Relaxed structures: Hf2Ta3Nb3C8

The amount of N in Hf2Ta3Nb3C8 was varied, by putting it in place of one C atom (next to 1 Hf, 2 Nb and 3 Ta) in cells of 32 and 16 atoms. In each cell the atoms and the lattice relaxed.

Hf2Ta3Nb3C8 (C2/m), relaxed in HSE12:
{"group": "C2/m", "cell": {"a": 10.993, "b": 6.342, "c": 6.353, "beta": 125.3}, "sites": [["C", "4i", 0.2489, 0, 0.7537], ["C", "4i", 0.25, 0, 0.2453], ["C", "8j", 0.0023, 0.249, 0.7513], ["Hf", "4f", 0.25, 0.25, 0.5], ["Nb", "2b", 0, 0.5, 0], ["Nb", "4e", 0.25, 0.25, 0], ["Ta", "2a", 0, 0, 0], ["Ta", "2c", 0, 0, 0.5], ["Ta", "2d", 0, 0.5, 0.5]]}

N substituting for C (next to 1 Hf, 2 Nb and 3 Ta) in Hf2Ta3Nb3C8 (C2/m), 6.25% N, relaxed in r2SCAN:
32
Lattice="-0.0008 -6.3727 0.0005 -5.5167 3.1857 0.0078 -3.6628 0.0004 -10.4023" pbc="T T T"
Hf -6.393 -4.78 -10.378
N -4.593 -4.798 -9.078
C -7.355 -3.187 -9.079
C -4.583 -1.582 -9.084
C -7.343 0.001 -9.07
Ta -5.537 -3.14 -7.771
Nb -8.263 -1.595 -7.796
Nb -2.753 -1.593 -7.811
Ta -5.541 -0.054 -7.768
C -3.662 -3.188 -6.523
C -6.437 -1.584 -6.508
C -3.673 0.003 -6.534
C -6.432 1.584 -6.522
Nb -7.335 -3.163 -5.223
Hf -4.58 -1.593 -5.186
Ta -7.341 -0.015 -5.21
Hf -4.591 1.593 -5.203
C -2.746 -4.77 -3.883
C -5.514 -3.186 -3.866
C -2.743 -1.602 -3.88
C -5.525 0 -3.875
Nb -0.916 -4.779 -2.594
Ta -3.689 -3.209 -2.575
Nb -0.922 -1.595 -2.605
Ta -3.686 0.016 -2.577
C -1.83 -3.188 -1.322
C -4.609 -1.603 -1.305
C -1.818 0.002 -1.312
C -4.585 1.604 -1.307
Hf -2.763 -1.593 0.003
Nb -5.489 0.064 -0.028
Ta -5.493 3.13 -0.022

N substituting for C (next to 1 Hf, 2 Nb and 3 Ta) in Hf2Ta3Nb3C8 (C2/m), 6.25% N, relaxed in PBEsol:
32
Lattice="-0.0006 -6.3307 0.0004 -5.4832 3.1648 0.0065 -3.643 0.0003 -10.338" pbc="T T T"
Hf -6.365 -4.748 -10.32
N -4.563 -4.763 -9.024
C -7.313 -3.165 -9.022
C -4.553 -1.574 -9.03
C -7.304 0.001 -9.015
Nb -2.737 -1.582 -7.762
Ta -5.498 -3.131 -7.73
Nb -8.212 -1.583 -7.749
Ta -5.503 -0.041 -7.727
C -3.638 -3.167 -6.484
C -6.4 -1.576 -6.472
C -3.647 0.002 -6.493
C -6.397 1.575 -6.479
Nb -7.295 -3.148 -5.185
Hf -4.558 -1.583 -5.159
Ta -7.299 -0.011 -5.175
Hf -4.565 1.583 -5.17
C -2.728 -4.741 -3.86
C -2.725 -1.59 -3.858
C -5.493 0 -3.85
C -5.486 -3.166 -3.843
Nb -0.911 -4.747 -2.58
Ta -3.663 -3.182 -2.565
Nb -0.913 -1.584 -2.585
Ta -3.661 0.012 -2.567
C -1.816 -3.167 -1.315
C -4.581 -1.59 -1.299
C -1.807 0.002 -1.307
C -4.566 1.591 -1.296
Hf -2.744 -1.583 0.003
Nb -5.461 0.046 -0.02
Ta -5.465 3.126 -0.015

N substituting for C (next to 1 Hf, 2 Nb and 3 Ta) in Hf2Ta3Nb3C8 (C2/m), 6.25% N, relaxed in HSE06:
32
Lattice="-0.0013 -6.3492 0.001 -5.496 3.1735 0.0077 -3.6489 0.0009 -10.3636" pbc="T T T"
Hf -6.37 -4.762 -10.339
N -4.57 -4.778 -9.042
C -7.331 -3.175 -9.039
C -4.562 -1.578 -9.05
C -7.322 0.001 -9.033
Nb -8.231 -1.589 -7.766
Nb -2.743 -1.586 -7.782
Ta -5.513 -3.129 -7.746
Ta -5.519 -0.057 -7.741
C -3.643 -3.176 -6.504
C -6.418 -1.582 -6.483
C -3.651 0.003 -6.512
C -6.413 1.58 -6.499
Nb -7.307 -3.15 -5.203
Hf -4.563 -1.587 -5.167
Ta -7.314 -0.014 -5.189
Hf -4.574 1.587 -5.185
C -2.731 -4.755 -3.868
C -2.728 -1.594 -3.865
C -5.508 0 -3.855
C -5.501 -3.174 -3.848
Nb -0.914 -4.761 -2.584
Ta -3.677 -3.199 -2.565
Nb -0.918 -1.588 -2.595
Ta -3.673 0.015 -2.568
C -1.816 -3.176 -1.32
C -4.598 -1.594 -1.301
C -1.807 0.002 -1.312
C -4.573 1.596 -1.303
Hf -2.754 -1.588 0.003
Nb -5.47 0.067 -0.026
Ta -5.475 3.118 -0.018

N substituting for C (next to 1 Hf, 2 Nb and 3 Ta) in Hf2Ta3Nb3C8 (C2/m), 12.5% N, relaxed in r2SCAN:
16
Lattice="0.002 6.3756 -0.002 1.8211 -3.1889 5.1983 5.5066 -3.186 -0.0136" pbc="T T T"
Hf 2.782 -1.592 0.012
N 4.581 -1.612 1.309
C 1.82 0 1.313
C 4.59 1.605 1.301
C 1.831 3.19 1.32
Ta 3.627 0.053 2.636
Nb 0.918 1.59 2.607
Nb 6.414 1.594 2.577
Ta 3.628 3.13 2.636
C 5.497 -3.187 3.86
C 2.732 -1.603 3.875
C 5.509 0.001 3.869
C 2.754 1.606 3.886
Nb 1.854 0.07 5.131
Ta 1.848 3.129 5.148
Hf 4.57 -1.593 5.19

N substituting for C (next to 1 Hf, 2 Nb and 3 Ta) in Hf2Ta3Nb3C8 (C2/m), 12.5% N, relaxed in PBEsol:
16
Lattice="0.0021 6.3326 -0.0026 1.8125 -3.1678 5.1663 5.4735 -3.1645 -0.0107" pbc="T T T"
Hf 2.758 -1.582 0.009
N 4.559 -1.598 1.302
C 1.808 0 1.307
C 4.566 1.592 1.294
C 1.817 3.168 1.312
Ta 3.614 0.043 2.612
Nb 0.914 1.58 2.59
Nb 6.377 1.584 2.565
Ta 3.612 3.115 2.615
C 5.469 -3.165 3.838
C 5.48 0 3.845
C 2.716 -1.591 3.853
C 2.733 1.591 3.862
Nb 1.841 0.058 5.11
Ta 1.836 3.118 5.125
Hf 4.546 -1.583 5.158

N substituting for C (next to 1 Hf, 2 Nb and 3 Ta) in Hf2Ta3Nb3C8 (C2/m), 12.5% N, relaxed in HSE06:
16
Lattice="0.003 6.3511 -0.0033 1.8144 -3.1774 5.1801 5.4857 -3.173 -0.0124" pbc="T T T"
Hf 2.768 -1.586 0.011
N 4.569 -1.604 1.306
C 1.81 0 1.314
C 4.578 1.596 1.297
C 1.818 3.178 1.318
Ta 3.616 0.049 2.624
Nb 0.918 1.584 2.6
Nb 6.391 1.588 2.568
Ta 3.615 3.117 2.626
C 5.483 -3.174 3.843
C 2.716 -1.595 3.86
C 5.494 0.001 3.851
C 2.74 1.597 3.871
Nb 1.847 0.069 5.113
Ta 1.84 3.119 5.133
Hf 4.553 -1.587 5.171

N substituting for C (next to 1 Hf, 2 Nb and 3 Ta) in Hf2Ta3Nb3C8 (C2/m), 12.5% N, relaxed in HSE12:
16
Lattice="0.0032 6.3449 -0.0035 1.812 -3.1745 5.1761 5.4806 -3.1697 -0.0129" pbc="T T T"
Hf 2.766 -1.584 0.01
N 4.565 -1.602 1.305
C 1.807 -0.001 1.314
C 4.574 1.595 1.295
C 1.815 3.175 1.317
Ta 3.611 0.05 2.623
Nb 0.918 1.581 2.599
Nb 6.384 1.587 2.564
Ta 3.61 3.114 2.625
C 5.478 -3.171 3.839
C 5.488 0.001 3.846
C 2.712 -1.593 3.857
C 2.739 1.596 3.868
Nb 1.845 0.071 5.105
Ta 1.839 3.115 5.126
Hf 4.548 -1.585 5.167
